Relaxed structures: BP

A uniaxial stress strained BP along [110]. Positive strain is tensile. The atoms and the rest of the lattice relaxed, so that the only stress is the imposed one.

BP (F-43m), -0.5% uniaxial strain along [110], relaxed in PBEsol (VASP):
{"group": "Imm2", "cell": {"a": 3.181, "b": 3.197, "c": 4.526}, "sites": [["B", "2a", 0, 0, 0.0002], ["P", "2b", 0, 0.5, 0.2498]]}

BP (F-43m), -0.5% uniaxial strain along [110], relaxed in PBEsol+D3(BJ) (GPAW):
{"group": "Imm2", "cell": {"a": 3.161, "b": 3.177, "c": 4.498}, "sites": [["B", "2a", 0, 0, 0.9997], ["P", "2b", 0, 0.5, 0.7503]]}

BP (F-43m), -1% uniaxial strain along [110], relaxed in PBEsol (VASP):
{"group": "Imm2", "cell": {"a": 3.165, "b": 3.197, "c": 4.531}, "sites": [["B", "2a", 0, 0, 0.9995], ["P", "2b", 0, 0.5, 0.7505]]}

BP (F-43m), -1% uniaxial strain along [110], relaxed in PBEsol+D3(BJ) (GPAW):
{"group": "Imm2", "cell": {"a": 3.145, "b": 3.177, "c": 4.503}, "sites": [["B", "2a", 0, 0, 0.9995], ["P", "2b", 0, 0.5, 0.7505]]}

BP (F-43m), -1.5% uniaxial strain along [110], relaxed in PBEsol (VASP):
{"group": "Imm2", "cell": {"a": 3.149, "b": 3.198, "c": 4.537}, "sites": [["B", "2a", 0, 0, 0.0007], ["P", "2b", 0, 0.5, 0.2493]]}

BP (F-43m), -1.5% uniaxial strain along [110], relaxed in PBEsol+D3(BJ) (GPAW):
{"group": "Imm2", "cell": {"a": 3.129, "b": 3.178, "c": 4.509}, "sites": [["B", "2a", 0, 0, 0.9992], ["P", "2b", 0, 0.5, 0.7508]]}

BP (F-43m), -1.5% uniaxial strain along [110], other dimensions held, relaxed in PBEsol (VASP):
{"group": "Imm2", "cell": {"a": 3.149, "b": 3.197, "c": 4.521}, "sites": [["B", "2a", 0, 0, 0.0007], ["P", "2b", 0, 0.5, 0.2493]]}

BP (F-43m), -1.5% uniaxial strain along [110], other dimensions held, relaxed in PBEsol+D3(BJ) (GPAW):
{"group": "Imm2", "cell": {"a": 3.129, "b": 3.177, "c": 4.493}, "sites": [["B", "2a", 0, 0, 0.9992], ["P", "2b", 0, 0.5, 0.7508]]}
